Relaxed structures: SnGe7

One point defect at a time was put into SnGe7: Sn-on-Ge antisite (site 2 of 7); Ge vacancy (site 6 of 7); Sn vacancy. The perfect cell has 32 atoms. Its lattice was held, and the atoms relaxed.

A neutral Sn-on-Ge antisite (site 2 of 7) in SnGe7 (P3m1), 32-atom cell, relaxed in PBEsol (GPAW):
{"group": "P3m1", "cell": {"a": 8.187, "c": 13.414}, "sites": [["Ge", "1a", 0, 0, 0.0868], ["Ge", "1a", 0, 0, 0.4063], ["Ge", "1a", 0, 0, 0.9028], ["Ge", "1b", "1/3", "2/3", 0.6606], ["Ge", "1b", "1/3", "2/3", 0.8459], ["Ge", "1c", "2/3", "1/3", 0.1446], ["Ge", "3d", 0.0001, 0.5, 0.0862], ["Ge", "3d", 0.0003, 0.5002, 0.9037], ["Ge", "3d", 0.1674, 0.3348, 0.1438], ["Ge", "3d", 0.3349, 0.1675, 0.8468], ["Ge", "3d", 0.345, 0.1725, 0.6626], ["Ge", "3d", 0.5002, 0.0004, 0.6016], ["Ge", "3d", 0.5005, 0.001, 0.419], ["Sn", "1a", 0, 0, 0.5983], ["Sn", "1c", "2/3", "1/3", 0.3421], ["Sn", "3d", 0.1692, 0.3383, 0.3405]]}

A neutral Ge vacancy (site 6 of 7) in SnGe7 (P3m1), 32-atom cell, spin-polarized, relaxed in PBEsol (GPAW):
{"group": "P3m1", "cell": {"a": 8.187, "c": 13.414}, "sites": [["Ge", "1a", 0, 0, 0.7021], ["Ge", "1b", "1/3", "2/3", 0.1384], ["Ge", "1c", "2/3", "1/3", 0.0856], ["Ge", "1c", "2/3", "1/3", 0.4155], ["Ge", "1c", "2/3", "1/3", 0.5986], ["Ge", "1c", "2/3", "1/3", 0.9013], ["Ge", "3d", 0.0014, 0.5007, 0.845], ["Ge", "3d", 0.1542, 0.3085, 0.8901], ["Ge", "3d", 0.1609, 0.3219, 0.6098], ["Ge", "3d", 0.1648, 0.3296, 0.077], ["Ge", "3d", 0.1653, 0.3306, 0.4246], ["Ge", "3d", 0.3309, 0.1654, 0.1424], ["Ge", "3d", 0.5004, 0.0008, 0.6596], ["Sn", "1b", "1/3", "2/3", 0.3445], ["Sn", "3d", 0.3297, 0.1649, 0.3413]]}

A neutral Sn vacancy in SnGe7 (P3m1), 32-atom cell, relaxed in PBEsol (GPAW):
{"group": "P3m1", "cell": {"a": 8.187, "c": 13.414}, "sites": [["Ge", "1a", 0, 0, 0.1653], ["Ge", "1b", "1/3", "2/3", 0.0915], ["Ge", "1b", "1/3", "2/3", 0.4165], ["Ge", "1b", "1/3", "2/3", 0.5996], ["Ge", "1b", "1/3", "2/3", 0.9066], ["Ge", "1c", "2/3", "1/3", 0.6477], ["Ge", "1c", "2/3", "1/3", 0.8398], ["Ge", "3d", 0.1646, 0.3292, 0.6583], ["Ge", "3d", 0.166, 0.3319, 0.8447], ["Ge", "3d", 0.2478, 0.1239, 0.4037], ["Ge", "3d", 0.3284, 0.1642, 0.5883], ["Ge", "3d", 0.3285, 0.1643, 0.0925], ["Ge", "3d", 0.3337, 0.1668, 0.9062], ["Ge", "3d", 0.5008, 0.0017, 0.1515], ["Sn", "3d", 0.5092, 0.0184, 0.3516]]}
